Relaxed structures: Mg2TiO4

In Mg2TiO4, every Ti atom was replaced by Nb or Sn. Each began in the structure of Mg2TiO4, and the atoms and the lattice relaxed within its symmetry.

Mg2NbO4 (Imma), held on the lattice of Mg2TiO4, relaxed in PBE (VASP):
{"group": "Imma", "cell": {"a": 5.985, "b": 6.018, "c": 8.541}, "sites": [["Mg", "4d", 0.25, 0.25, 0.75], ["Mg", "4e", 0, 0.25, 0.1314], ["Nb", "4b", 0, 0, 0.5], ["O", "8h", 0, 0.0122, 0.731], ["O", "8i", 0.2476, 0.25, 0.5095]]}
